Relaxed structures: CaTiF6

In CaTiF6, one Ti atom in 4 was replaced by V, In or Ta. All runs used one cell of 32 atoms, in which the atoms and the lattice relaxed.

V substituting for Ti in CaTiF6 (R-3), 1 in 4, spin-polarized, relaxed in PBEsol (VASP):
{"group": "R-3", "cell": {"a": 11.553, "c": 14.247}, "sites": [["Ca", "3a", 0, 0, 0], ["Ca", "9e", 0, 0.5, 0], ["F", "18f", 0.0143, 0.7729, 0.7583], ["F", "18f", 0.0159, 0.2737, 0.7566], ["F", "18f", 0.0614, 0.9114, 0.4251], ["F", "18f", 0.0738, 0.1818, 0.909], ["Ti", "9d", 0, 0.5, 0.5], ["V", "3b", 0, 0, 0.5]]}

In substituting for Ti in CaTiF6 (R-3), 1 in 4, spin-polarized, relaxed in PBEsol (VASP):
{"group": "R-3", "cell": {"a": 11.608, "c": 14.392}, "sites": [["Ca", "3a", 0, 0, 0], ["Ca", "9e", 0, 0.5, 0], ["F", "18f", 0.0058, 0.2655, 0.7682], ["F", "18f", 0.0241, 0.7763, 0.7502], ["F", "18f", 0.0311, 0.873, 0.4167], ["F", "18f", 0.0906, 0.9083, 0.9095], ["In", "3b", 0, 0, 0.5], ["Ti", "9d", 0, 0.5, 0.5]]}

Ta substituting for Ti in CaTiF6 (R-3), 1 in 4, spin-polarized, relaxed in PBEsol (VASP):
{"group": "R-3", "cell": {"a": 11.58, "c": 14.317}, "sites": [["Ca", "3a", 0, 0, 0], ["Ca", "9e", 0, 0.5, 0], ["F", "18f", 0.0036, 0.2688, 0.7666], ["F", "18f", 0.0222, 0.7787, 0.7483], ["F", "18f", 0.0379, 0.887, 0.4221], ["F", "18f", 0.0876, 0.1819, 0.9096], ["Ta", "3b", 0, 0, 0.5], ["Ti", "9d", 0, 0.5, 0.5]]}

Ta substituting for Ti in CaTiF6 (R-3), 1 in 4, spin-polarized, relaxed in r2SCAN (VASP):
{"group": "R-3", "cell": {"a": 11.551, "c": 14.346}, "sites": [["Ca", "3a", 0, 0, 0], ["Ca", "9e", 0, 0.5, 0], ["F", "18f", 0.0001, 0.2707, 0.7703], ["F", "18f", 0.0254, 0.7845, 0.7455], ["F", "18f", 0.0316, 0.8826, 0.4219], ["F", "18f", 0.0888, 0.1818, 0.9097], ["Ta", "3b", 0, 0, 0.5], ["Ti", "9d", 0, 0.5, 0.5]]}
